Relaxed structures: Cs3Rb2CuSb2

Films of Cs3Rb2CuSb2 were cut with (10-10) or (11-20) faces. Each has the bulk's composition, and bare surfaces. Indices refer to the conventional cell of the ordered crystal (R-3m). The in-plane lattice was held at the bulk's, and all atoms relaxed.

Cs3Rb2CuSb2 (R-3m), relaxed in r2SCAN+D3(BJ)-ATM+SOC:
{"group": "R-3m", "cell": {"a": 6.299, "c": 28.795}, "sites": [["Cs", "3a", 0, 0, 0], ["Cs", "6c", 0, 0, 0.1418], ["Cu", "3b", 0, 0, 0.5], ["Rb", "6c", 0, 0, 0.2844], ["Sb", "6c", 0, 0, 0.4135]]}

The (10-10) surface of Cs3Rb2CuSb2 (R-3m), 9.0 Å film, relaxed in HSE06:
40
Lattice="6.3806 0 0 0 29.2907 0 0 0 20.2108" pbc="T T F"
Rb 3.19 21.3 4.359
Cs 0 24.767 5.212
Cs 3.19 7.563 5.409
Cs 3.19 3.376 5.927
Rb 3.19 28.774 6.141
Rb 0 12.059 6.572
Cs 3.19 16.634 6.896
Sb 3.19 25.343 7.053
Cu 3.19 22.824 7.252
Sb 0 6.715 7.411
Cu 0 4.146 7.509
Sb 3.19 20.287 7.54
Sb 0 1.577 7.574
Sb 3.19 12.968 8.218
Cs 0 22.078 8.749
Rb 0 26.99 8.881
Rb 3.19 9.262 9.076
Cs 3.19 4.986 9.467
Cs 0 16.877 9.641
Cs 3.19 0 10.105
Cu 3.19 14.645 10.105
Cs 0 12.414 10.57
Cs 3.19 24.304 10.744
Rb 3.19 20.029 11.135
Rb 0 2.301 11.33
Cs 0 7.212 11.461
Sb 3.19 16.323 11.992
Sb 0 27.714 12.637
Sb 3.19 9.004 12.671
Cu 0 25.144 12.702
Sb 0 22.576 12.8
Cu 3.19 6.467 12.959
Sb 3.19 3.948 13.158
Cs 3.19 12.657 13.315
Rb 0 17.232 13.639
Rb 3.19 0.517 14.07
Cs 3.19 25.915 14.284
Cs 3.19 21.728 14.801
Cs 0 4.523 14.999
Rb 3.19 7.991 15.852

The (10-10) surface of Cs3Rb2CuSb2 (R-3m), 9.0 Å film, relaxed in PBEsol:
40
Lattice="6.2447 0 0 0 28.6595 0 0 0 20.2108" pbc="T T F"
Rb 3.122 20.761 4.376
Cs 0 24.076 5.255
Cs 3.122 7.465 5.489
Cs 3.122 3.376 6.064
Rb 3.122 28.171 6.142
Rb 0 11.836 6.573
Cs 3.122 16.249 6.948
Sb 3.122 24.833 7.094
Cu 3.122 22.348 7.264
Sb 0 6.508 7.47
Cu 0 4.004 7.628
Sb 3.122 19.867 7.593
Sb 0 1.499 7.679
Sb 3.122 12.648 8.281
Cs 0 21.652 8.753
Rb 0 26.365 8.842
Rb 3.122 9.056 9.1
Cs 3.122 4.91 9.533
Cs 0 16.482 9.632
Cs 3.122 0 10.105
Cu 3.122 14.33 10.105
Cs 0 12.178 10.579
Cs 3.122 23.75 10.678
Rb 3.122 19.603 11.111
Rb 0 2.294 11.369
Cs 0 7.008 11.458
Sb 3.122 16.011 11.93
Sb 0 27.161 12.532
Sb 3.122 8.793 12.618
Cu 0 24.655 12.583
Sb 0 22.152 12.74
Cu 3.122 6.311 12.946
Sb 3.122 3.826 13.117
Cs 3.122 12.41 13.263
Rb 0 16.824 13.638
Rb 3.122 0.488 14.069
Cs 3.122 25.283 14.147
Cs 3.122 21.195 14.722
Cs 0 4.584 14.956
Rb 3.122 7.899 15.835

The (10-10) surface of Cs3Rb2CuSb2 (R-3m), 9.0 Å film, relaxed in r2SCAN:
40
Lattice="6.3528 0 0 0 29.0239 0 0 0 20.2108" pbc="T T F"
Rb 3.176 21.089 4.309
Cs 0 24.353 5.217
Cs 3.176 7.613 5.367
Cs 3.176 3.47 5.943
Rb 3.176 28.572 6.119
Rb 0 11.985 6.56
Cs 3.176 16.502 6.904
Sb 3.176 25.168 7.066
Cu 3.176 22.669 7.249
Sb 0 6.61 7.361
Sb 0 1.57 7.638
Cu 0 4.091 7.561
Sb 3.176 20.177 7.574
Sb 3.176 12.835 8.252
Cs 0 21.986 8.785
Rb 0 26.745 8.818
Rb 3.176 9.155 9.063
Cs 3.176 4.938 9.487
Cs 0 16.697 9.602
Cs 3.176 0 10.105
Cu 3.176 14.512 10.105
Cs 0 12.327 10.609
Cs 3.176 24.086 10.723
Rb 3.176 19.869 11.148
Rb 0 2.278 11.393
Cs 0 7.038 11.425
Sb 3.176 16.189 11.959
Sb 3.176 8.847 12.636
Cu 0 24.933 12.65
Sb 0 27.454 12.573
Sb 0 22.414 12.85
Cu 3.176 6.354 12.962
Sb 3.176 3.856 13.145
Cs 3.176 12.522 13.307
Rb 0 17.038 13.651
Rb 3.176 0.451 14.092
Cs 3.176 25.554 14.267
Cs 3.176 21.411 14.844
Cs 0 4.671 14.994
Rb 3.176 7.935 15.902

The (10-10) surface of Cs3Rb2CuSb2 (R-3m), 9.0 Å film, relaxed in r2SCAN+D3(BJ)-ATM+SOC:
40
Lattice="6.2975 0 0 0 28.8069 0 0 0 20.2108" pbc="T T F"
Rb 3.149 20.94 4.263
Cs 3.149 7.933 5.298
Cs 0 24.112 5.346
Cs 3.149 3.761 5.796
Rb 3.149 28.591 6.139
Rb 0 11.514 6.701
Cs 3.149 16.411 6.986
Sb 3.149 25.163 7.132
Sb 0 6.872 7.26
Cu 3.149 22.657 7.257
Cu 0 4.354 7.509
Sb 3.149 20.163 7.546
Sb 0 1.834 7.669
Sb 3.149 12.693 8.283
Rb 0 26.697 8.723
Cs 0 21.927 8.916
Rb 3.149 8.985 9.092
Cs 3.149 4.721 9.438
Cs 0 16.53 9.597
Cs 3.149 0 10.105
Cu 3.149 14.403 10.105
Cs 0 12.277 10.614
Cs 3.149 24.086 10.773
Rb 3.149 19.821 11.119
Cs 0 6.88 11.295
Rb 0 2.11 11.488
Sb 3.149 16.114 11.928
Sb 0 26.973 12.541
Sb 3.149 8.644 12.665
Cu 0 24.452 12.702
Cu 3.149 6.15 12.953
Sb 0 21.935 12.951
Sb 3.149 3.644 13.079
Cs 3.149 12.396 13.225
Rb 0 17.293 13.51
Rb 3.149 0.216 14.072
Cs 3.149 25.046 14.414
Cs 0 4.695 14.865
Cs 3.149 20.874 14.913
Rb 3.149 7.867 15.947

The (11-20) surface of Cs3Rb2CuSb2 (R-3m), 12.5 Å film, relaxed in HSE06:
32
Lattice="10.4354 0.0009 0 -3.9022 10.3397 0 0 0 22.3671" pbc="T T F"
Rb 0.569 1.929 6.051
Rb 5.964 8.411 6.051
Cs 4.645 3.267 6.274
Cs 1.888 7.074 6.274
Cu 5.218 0 6.652
Cs -1.951 5.17 6.675
Sb 7.577 0.897 6.786
Sb -1.044 9.444 6.786
Sb 0.926 4.241 9.204
Sb 5.608 6.1 9.204
Cu 3.267 5.17 9.274
Cs 0 0 9.384
Cs 3.793 1.398 9.722
Cs 2.74 8.943 9.722
Rb 7.791 2.96 9.798
Rb -1.258 7.38 9.798
Rb 0.693 2.211 12.569
Cs 4.691 3.773 12.645
Cs 1.842 6.568 12.645
Rb 5.84 8.13 12.569
Cs -1.951 5.17 12.983
Cu 5.218 0 13.093
Sb 7.559 0.93 13.164
Sb -1.025 9.411 13.164
Sb 0.907 4.274 15.581
Sb 5.626 6.067 15.581
Cs 0 0 15.692
Cu 3.267 5.17 15.715
Cs 3.839 1.904 16.093
Cs 2.694 8.437 16.093
Rb 7.915 3.242 16.316
Rb -1.382 7.099 16.316

The (11-20) surface of Cs3Rb2CuSb2 (R-3m), 12.5 Å film, relaxed in PBEsol:
32
Lattice="10.2109 0 0 -3.8191 10.1195 0 0 0 22.3671" pbc="T T F"
Rb 0.57 1.907 6.104
Rb 5.821 8.212 6.104
Cs 4.51 3.197 6.397
Cs 1.882 6.923 6.397
Cs -1.91 5.06 6.743
Cu 5.105 0 6.784
Sb 7.428 0.894 6.871
Sb -1.036 9.225 6.871
Sb 0.896 4.13 9.237
Sb 5.495 5.989 9.237
Cu 3.196 5.06 9.325
Cs 0 0 9.404
Cs 3.724 1.362 9.766
Rb 7.615 2.907 9.847
Rb -1.224 7.213 9.847
Cs 2.667 8.758 9.766
Rb 0.686 2.153 12.52
Rb 5.706 7.967 12.52
Cs 4.577 3.698 12.602
Cs 1.815 6.421 12.602
Cu 5.105 0 13.042
Cs -1.91 5.06 12.963
Sb 7.405 0.929 13.13
Sb -1.013 9.19 13.13
Sb 0.873 4.166 15.496
Sb 5.519 5.954 15.496
Cs 0 0 15.624
Cu 3.196 5.06 15.583
Cs 3.792 1.863 15.97
Cs 2.6 8.257 15.97
Rb 7.731 3.153 16.263
Rb -1.339 6.967 16.263

The (11-20) surface of Cs3Rb2CuSb2 (R-3m), 12.5 Å film, relaxed in r2SCAN:
32
Lattice="10.3465 -0.0155 0 -3.8852 10.2946 0 0 0 22.3671" pbc="T T F"
Rb 0.554 1.931 6.069
Rb 5.907 8.348 6.069
Cs 4.534 3.218 6.292
Cs 1.927 7.061 6.292
Cu 5.173 -0.008 6.708
Cs -1.943 5.147 6.674
Sb 7.51 0.881 6.793
Sb -1.049 9.398 6.793
Sb 0.913 4.217 9.228
Sb 5.548 6.062 9.228
Cu 3.231 5.14 9.299
Cs 0 0 9.424
Cs 3.803 1.4 9.735
Cs 2.658 8.879 9.735
Rb 7.72 2.938 9.803
Rb -1.258 7.341 9.803
Rb 0.684 2.194 12.564
Cs 4.601 3.732 12.632
Cs 1.861 6.547 12.632
Rb 5.777 8.085 12.564
Cs -1.943 5.147 12.943
Cu 5.173 -0.008 13.068
Sb 7.491 0.915 13.139
Sb -1.029 9.364 13.139
Sb 0.894 4.25 15.574
Sb 5.568 6.029 15.574
Cs 0 0 15.693
Cu 3.231 5.14 15.659
Cs 3.87 1.914 16.075
Cs 2.591 8.365 16.075
Rb 7.85 3.201 16.298
Rb -1.388 7.079 16.298

The (11-20) surface of Cs3Rb2CuSb2 (R-3m), 12.5 Å film, relaxed in r2SCAN+D3(BJ)-ATM+SOC:
32
Lattice="10.2676 -0.0112 0 -3.8514 10.2051 0 0 0 22.3671" pbc="T T F"
Rb 0.565 1.923 6.083
Rb 5.852 8.271 6.083
Cs 4.493 3.214 6.316
Cs 1.923 6.979 6.316
Cu 5.134 -0.006 6.724
Cs -1.926 5.103 6.692
Sb 7.46 0.894 6.812
Sb -1.044 9.299 6.812
Sb 0.899 4.171 9.247
Sb 5.517 6.023 9.247
Cu 3.208 5.097 9.328
Cs 0 0 9.439
Cs 3.779 1.391 9.74
Cs 2.637 8.803 9.74
Rb 7.653 2.92 9.822
Rb -1.237 7.274 9.822
Rb 0.689 2.172 12.545
Rb 5.727 8.022 12.545
Cs 4.563 3.701 12.627
Cs 1.854 6.493 12.627
Cs -1.926 5.103 12.928
Cu 5.134 -0.006 13.039
Sb 7.443 0.92 13.12
Sb -1.026 9.274 13.12
Sb 0.882 4.197 15.555
Cu 3.208 5.097 15.643
Sb 5.534 5.997 15.555
Cs 0 0 15.675
Cs 3.849 1.877 16.051
Cs 2.567 8.317 16.051
Rb 7.777 3.168 16.284
Rb -1.361 7.026 16.284
